Relaxed structures: Ni3CuAl2

Biaxial strain was applied to Ni3CuAl2 in the (11-20) plane. Positive strain is tensile. The atoms and the rest of the lattice relaxed, so that the only stress is the imposed one.

Ni3CuAl2 (P3m1), relaxed in r2SCAN (our DFT code):
{"group": "P3m1", "cell": {"a": 2.635, "c": 11.781}, "sites": [["Al", "1a", 0, 0, 0.0018], ["Al", "1a", 0, 0, 0.4932], ["Cu", "1b", "1/3", "2/3", 0.6691], ["Ni", "1b", "1/3", "2/3", 0.1637], ["Ni", "1c", "2/3", "1/3", 0.3321], ["Ni", "1c", "2/3", "1/3", 0.8402]]}

Ni3CuAl2 (P3m1), relaxed in PBEsol (VASP):
{"group": "P3m1", "cell": {"a": 2.636, "c": 11.747}, "sites": [["Al", "1a", 0, 0, 0.0018], ["Al", "1a", 0, 0, 0.4933], ["Cu", "1b", "1/3", "2/3", 0.6694], ["Ni", "1b", "1/3", "2/3", 0.164], ["Ni", "1c", "2/3", "1/3", 0.3317], ["Ni", "1c", "2/3", "1/3", 0.8398]]}

Ni3CuAl2 (P3m1), relaxed in LDA (our DFT code):
{"group": "P3m1", "cell": {"a": 2.607, "c": 11.589}, "sites": [["Al", "1a", 0, 0, 0.0017], ["Al", "1a", 0, 0, 0.4935], ["Cu", "1b", "1/3", "2/3", 0.6694], ["Ni", "1b", "1/3", "2/3", 0.164], ["Ni", "1c", "2/3", "1/3", 0.3319], ["Ni", "1c", "2/3", "1/3", 0.8396]]}

Ni3CuAl2 (P3m1), relaxed in HSE06 (our DFT code):
{"group": "P3m1", "cell": {"a": 2.668, "c": 11.677}, "sites": [["Al", "1a", 0, 0, 0.0025], ["Al", "1a", 0, 0, 0.4902], ["Cu", "1b", "1/3", "2/3", 0.6692], ["Ni", "1b", "1/3", "2/3", 0.1614], ["Ni", "1c", "2/3", "1/3", 0.3326], ["Ni", "1c", "2/3", "1/3", 0.8441]]}

Ni3CuAl2 (P3m1), relaxed in HISS (our DFT code):
{"group": "P3m1", "cell": {"a": 2.665, "c": 11.586}, "sites": [["Al", "1a", 0, 0, 0.0028], ["Al", "1a", 0, 0, 0.4891], ["Cu", "1b", "1/3", "2/3", 0.6693], ["Ni", "1b", "1/3", "2/3", 0.1607], ["Ni", "1c", "2/3", "1/3", 0.3329], ["Ni", "1c", "2/3", "1/3", 0.8452]]}

Ni3CuAl2 (P3m1), -2.4% biaxial strain in the (11-20) plane, relaxed in r2SCAN (our DFT code):
{"group": "Cm", "cell": {"a": 4.455, "b": 2.699, "c": 11.498, "beta": 90.0}, "sites": [["Al", "2a", 0.0032, 0, 0.4937], ["Al", "2a", 0.4993, 0.5, 0.0016], ["Cu", "2a", 0.3316, 0, 0.6689], ["Ni", "2a", 0.1637, 0.5, 0.8395], ["Ni", "2a", 0.168, 0.5, 0.3322], ["Ni", "2a", 0.3343, 0, 0.164]]}

Ni3CuAl2 (P3m1), -2.4% biaxial strain in the (11-20) plane, relaxed in PBEsol (VASP):
{"group": "Cm", "cell": {"a": 4.456, "b": 2.703, "c": 11.466, "beta": 90.0}, "sites": [["Al", "2a", 0.0034, 0, 0.4939], ["Al", "2a", 0.4993, 0.5, 0.0016], ["Cu", "2a", 0.3309, 0, 0.6692], ["Ni", "2a", 0.1636, 0.5, 0.8392], ["Ni", "2a", 0.1684, 0.5, 0.3319], ["Ni", "2a", 0.3344, 0, 0.1643]]}

Ni3CuAl2 (P3m1), -2.4% biaxial strain in the (11-20) plane, relaxed in LDA (our DFT code):
{"group": "Cm", "cell": {"a": 4.407, "b": 2.676, "c": 11.311, "beta": 90.0}, "sites": [["Al", "2a", 0.0034, 0, 0.494], ["Al", "2a", 0.4993, 0.5, 0.0015], ["Cu", "2a", 0.331, 0, 0.6691], ["Ni", "2a", 0.1637, 0.5, 0.839], ["Ni", "2a", 0.1684, 0.5, 0.3321], ["Ni", "2a", 0.3342, 0, 0.1642]]}

Ni3CuAl2 (P3m1), -2.4% biaxial strain in the (11-20) plane, relaxed in HSE06 (our DFT code):
{"group": "Cm", "cell": {"a": 4.51, "b": 2.74, "c": 11.398, "beta": 90.0}, "sites": [["Al", "2a", 0.0039, 0, 0.491], ["Al", "2a", 0.4997, 0.5, 0.0022], ["Cu", "2a", 0.3305, 0, 0.6692], ["Ni", "2a", 0.1635, 0.5, 0.843], ["Ni", "2a", 0.1682, 0.5, 0.3327], ["Ni", "2a", 0.3343, 0, 0.162]]}

Ni3CuAl2 (P3m1), -2.4% biaxial strain in the (11-20) plane, relaxed in HISS (our DFT code):
{"group": "Cm", "cell": {"a": 4.505, "b": 2.735, "c": 11.309, "beta": 90.0}, "sites": [["Al", "2a", 0.004, 0, 0.4901], ["Al", "2a", 0.4997, 0.5, 0.0025], ["Cu", "2a", 0.3305, 0, 0.6693], ["Ni", "2a", 0.1633, 0.5, 0.8439], ["Ni", "2a", 0.1681, 0.5, 0.3329], ["Ni", "2a", 0.3344, 0, 0.1613]]}

Ni3CuAl2 (P3m1), -1.2% biaxial strain in the (11-20) plane, relaxed in r2SCAN (our DFT code):
{"group": "Cm", "cell": {"a": 4.51, "b": 2.665, "c": 11.64, "beta": 90.0}, "sites": [["Al", "2a", 0.0015, 0, 0.4935], ["Al", "2a", 0.4997, 0.5, 0.0017], ["Cu", "2a", 0.3324, 0, 0.669], ["Ni", "2a", 0.1652, 0.5, 0.8398], ["Ni", "2a", 0.1673, 0.5, 0.3322], ["Ni", "2a", 0.3338, 0, 0.1638]]}

Ni3CuAl2 (P3m1), -1.2% biaxial strain in the (11-20) plane, relaxed in PBEsol (VASP):
{"group": "Cm", "cell": {"a": 4.511, "b": 2.667, "c": 11.607, "beta": 90.0}, "sites": [["Al", "2a", 0.0016, 0, 0.4936], ["Al", "2a", 0.4997, 0.5, 0.0017], ["Cu", "2a", 0.332, 0, 0.6693], ["Ni", "2a", 0.1651, 0.5, 0.8395], ["Ni", "2a", 0.1675, 0.5, 0.3318], ["Ni", "2a", 0.334, 0, 0.1641]]}

Ni3CuAl2 (P3m1), -1.2% biaxial strain in the (11-20) plane, relaxed in LDA (our DFT code):
{"group": "Cm", "cell": {"a": 4.461, "b": 2.638, "c": 11.45, "beta": 90.0}, "sites": [["Al", "2a", 0.0017, 0, 0.4938], ["Al", "2a", 0.4997, 0.5, 0.0016], ["Cu", "2a", 0.3321, 0, 0.6692], ["Ni", "2a", 0.1653, 0.5, 0.8392], ["Ni", "2a", 0.1675, 0.5, 0.332], ["Ni", "2a", 0.3338, 0, 0.1641]]}

Ni3CuAl2 (P3m1), -1.2% biaxial strain in the (11-20) plane, relaxed in HSE06 (our DFT code):
{"group": "Cm", "cell": {"a": 4.565, "b": 2.702, "c": 11.538, "beta": 90.0}, "sites": [["Al", "2a", 0, 0, 0.0023], ["Al", "2a", 0.0019, 0, 0.4906], ["Cu", "2a", 0.3317, 0, 0.6692], ["Ni", "2a", 0.1652, 0.5, 0.8435], ["Ni", "2a", 0.1675, 0.5, 0.3327], ["Ni", "2a", 0.3337, 0, 0.1618]]}

Ni3CuAl2 (P3m1), -1.2% biaxial strain in the (11-20) plane, relaxed in HISS (our DFT code):
{"group": "Cm", "cell": {"a": 4.56, "b": 2.698, "c": 11.448, "beta": 90.0}, "sites": [["Al", "2a", 0.002, 0, 0.4896], ["Al", "2a", 0.5, 0.5, 0.0026], ["Cu", "2a", 0.3316, 0, 0.6693], ["Ni", "2a", 0.1652, 0.5, 0.8445], ["Ni", "2a", 0.1677, 0.5, 0.3329], ["Ni", "2a", 0.3336, 0, 0.161]]}

Ni3CuAl2 (P3m1), +1.2% biaxial strain in the (11-20) plane, relaxed in r2SCAN (our DFT code):
{"group": "Cm", "cell": {"a": 4.62, "b": 2.611, "c": 11.923, "beta": 90.0}, "sites": [["Al", "2a", 0.0015, 0, 0.5072], ["Al", "2a", 0.4998, 0.5, 0.9981], ["Cu", "2a", 0.1655, 0.5, 0.3307], ["Ni", "2a", 0.1672, 0.5, 0.8365], ["Ni", "2a", 0.3319, 0, 0.1593], ["Ni", "2a", 0.334, 0, 0.6681]]}

Ni3CuAl2 (P3m1), +1.2% biaxial strain in the (11-20) plane, relaxed in PBEsol (VASP):
{"group": "Cm", "cell": {"a": 4.621, "b": 2.61, "c": 11.888, "beta": 90.0}, "sites": [["Al", "2a", 0.0018, 0, 0.5071], ["Al", "2a", 0.4998, 0.5, 0.9981], ["Cu", "2a", 0.1651, 0.5, 0.3304], ["Ni", "2a", 0.1672, 0.5, 0.8362], ["Ni", "2a", 0.3318, 0, 0.1597], ["Ni", "2a", 0.3343, 0, 0.6685]]}

Ni3CuAl2 (P3m1), +1.2% biaxial strain in the (11-20) plane, relaxed in LDA (our DFT code):
{"group": "Cm", "cell": {"a": 4.57, "b": 2.581, "c": 11.728, "beta": 90.0}, "sites": [["Al", "2a", 0.0018, 0, 0.5069], ["Al", "2a", 0.4997, 0.5, 0.9982], ["Cu", "2a", 0.1652, 0.5, 0.3304], ["Ni", "2a", 0.1671, 0.5, 0.8362], ["Ni", "2a", 0.3319, 0, 0.16], ["Ni", "2a", 0.3343, 0, 0.6683]]}

Ni3CuAl2 (P3m1), +1.2% biaxial strain in the (11-20) plane, relaxed in HSE06 (our DFT code):
{"group": "Cm", "cell": {"a": 4.676, "b": 2.639, "c": 11.818, "beta": 90.0}, "sites": [["Al", "2a", 0.0002, 0, 0.9974], ["Al", "2a", 0.0018, 0, 0.5103], ["Cu", "2a", 0.1651, 0.5, 0.3307], ["Ni", "2a", 0.1673, 0.5, 0.8389], ["Ni", "2a", 0.332, 0, 0.1553], ["Ni", "2a", 0.3336, 0, 0.6674]]}

Ni3CuAl2 (P3m1), +1.2% biaxial strain in the (11-20) plane, relaxed in HISS (our DFT code):
{"group": "Cm", "cell": {"a": 4.671, "b": 2.637, "c": 11.726, "beta": 90.0}, "sites": [["Al", "2a", 0.0001, 0, 0.9971], ["Al", "2a", 0.0019, 0, 0.5114], ["Cu", "2a", 0.1652, 0.5, 0.3306], ["Ni", "2a", 0.1672, 0.5, 0.8396], ["Ni", "2a", 0.3319, 0, 0.1541], ["Ni", "2a", 0.3337, 0, 0.6671]]}

Ni3CuAl2 (P3m1), +2.4% biaxial strain in the (11-20) plane, relaxed in r2SCAN (our DFT code):
{"group": "Cm", "cell": {"a": 4.674, "b": 2.589, "c": 12.064, "beta": 90.0}, "sites": [["Al", "2a", 0.0032, 0, 0.5078], ["Al", "2a", 0.4996, 0.5, 0.9979], ["Cu", "2a", 0.1642, 0.5, 0.3305], ["Ni", "2a", 0.1676, 0.5, 0.8368], ["Ni", "2a", 0.3305, 0, 0.1587], ["Ni", "2a", 0.3349, 0, 0.6683]]}

Ni3CuAl2 (P3m1), +2.4% biaxial strain in the (11-20) plane, relaxed in PBEsol (VASP):
{"group": "Cm", "cell": {"a": 4.676, "b": 2.588, "c": 12.029, "beta": 90.0}, "sites": [["Al", "2a", 0.0038, 0, 0.5077], ["Al", "2a", 0.4995, 0.5, 0.998], ["Cu", "2a", 0.1632, 0.5, 0.3301], ["Ni", "2a", 0.1677, 0.5, 0.8364], ["Ni", "2a", 0.3303, 0, 0.1591], ["Ni", "2a", 0.3355, 0, 0.6688]]}

Ni3CuAl2 (P3m1), +2.4% biaxial strain in the (11-20) plane, relaxed in LDA (our DFT code):
{"group": "Cm", "cell": {"a": 4.624, "b": 2.558, "c": 11.867, "beta": 90.0}, "sites": [["Al", "2a", 0.0038, 0, 0.5074], ["Al", "2a", 0.4994, 0.5, 0.9981], ["Cu", "2a", 0.1633, 0.5, 0.3301], ["Ni", "2a", 0.1676, 0.5, 0.8364], ["Ni", "2a", 0.3304, 0, 0.1594], ["Ni", "2a", 0.3355, 0, 0.6686]]}

Ni3CuAl2 (P3m1), +2.4% biaxial strain in the (11-20) plane, relaxed in HSE06 (our DFT code):
{"group": "Cm", "cell": {"a": 4.731, "b": 2.617, "c": 11.958, "beta": 90.0}, "sites": [["Al", "2a", 0.0001, 0, 0.9971], ["Al", "2a", 0.0038, 0, 0.5111], ["Cu", "2a", 0.1636, 0.5, 0.3306], ["Ni", "2a", 0.1679, 0.5, 0.8392], ["Ni", "2a", 0.3305, 0, 0.1544], ["Ni", "2a", 0.3341, 0, 0.6676]]}

Ni3CuAl2 (P3m1), +2.4% biaxial strain in the (11-20) plane, relaxed in HISS (our DFT code):
{"group": "Cm", "cell": {"a": 4.727, "b": 2.614, "c": 11.865, "beta": 90.0}, "sites": [["Al", "2a", 0.0001, 0, 0.9969], ["Al", "2a", 0.0038, 0, 0.5121], ["Cu", "2a", 0.1639, 0.5, 0.3305], ["Ni", "2a", 0.1679, 0.5, 0.84], ["Ni", "2a", 0.3305, 0, 0.1533], ["Ni", "2a", 0.3338, 0, 0.6672]]}

Ni3CuAl2 (P3m1), +2.4% biaxial strain in the (11-20) plane, other dimensions held, relaxed in r2SCAN (our DFT code):
{"group": "Cm", "cell": {"a": 4.674, "b": 2.635, "c": 12.064, "beta": 90.0}, "sites": [["Al", "2a", 0.0019, 0, 0.508], ["Al", "2a", 0.4997, 0.5, 0.9979], ["Cu", "2a", 0.1652, 0.5, 0.3305], ["Ni", "2a", 0.1672, 0.5, 0.8368], ["Ni", "2a", 0.3317, 0, 0.1586], ["Ni", "2a", 0.3343, 0, 0.6682]]}

Ni3CuAl2 (P3m1), +2.4% biaxial strain in the (11-20) plane, other dimensions held, relaxed in PBEsol (VASP):
{"group": "Cm", "cell": {"a": 4.676, "b": 2.636, "c": 12.029, "beta": 90.0}, "sites": [["Al", "2a", 0.0022, 0, 0.5079], ["Al", "2a", 0.4997, 0.5, 0.9979], ["Cu", "2a", 0.1646, 0.5, 0.3301], ["Ni", "2a", 0.1673, 0.5, 0.8365], ["Ni", "2a", 0.3315, 0, 0.1589], ["Ni", "2a", 0.3347, 0, 0.6687]]}

Ni3CuAl2 (P3m1), +2.4% biaxial strain in the (11-20) plane, other dimensions held, relaxed in LDA (our DFT code):
{"group": "Cm", "cell": {"a": 4.624, "b": 2.607, "c": 11.867, "beta": 90.0}, "sites": [["Al", "2a", 0.0022, 0, 0.5077], ["Al", "2a", 0.4996, 0.5, 0.998], ["Cu", "2a", 0.1647, 0.5, 0.33], ["Ni", "2a", 0.1672, 0.5, 0.8364], ["Ni", "2a", 0.3316, 0, 0.1593], ["Ni", "2a", 0.3346, 0, 0.6686]]}

Ni3CuAl2 (P3m1), +2.4% biaxial strain in the (11-20) plane, other dimensions held, relaxed in HSE06 (our DFT code):
{"group": "Cm", "cell": {"a": 4.731, "b": 2.668, "c": 11.958, "beta": 90.0}, "sites": [["Al", "2a", 0, 0, 0.9971], ["Al", "2a", 0.0023, 0, 0.5115], ["Cu", "2a", 0.1649, 0.5, 0.3305], ["Ni", "2a", 0.1672, 0.5, 0.8394], ["Ni", "2a", 0.3318, 0, 0.154], ["Ni", "2a", 0.3338, 0, 0.6674]]}

Ni3CuAl2 (P3m1), +2.4% biaxial strain in the (11-20) plane, other dimensions held, relaxed in HISS (our DFT code):
{"group": "Cm", "cell": {"a": 4.727, "b": 2.665, "c": 11.865, "beta": 90.0}, "sites": [["Al", "2a", 0.0024, 0, 0.5127], ["Al", "2a", 0.4999, 0.5, 0.9968], ["Cu", "2a", 0.1649, 0.5, 0.3305], ["Ni", "2a", 0.1671, 0.5, 0.8402], ["Ni", "2a", 0.3316, 0, 0.1527], ["Ni", "2a", 0.3341, 0, 0.6671]]}
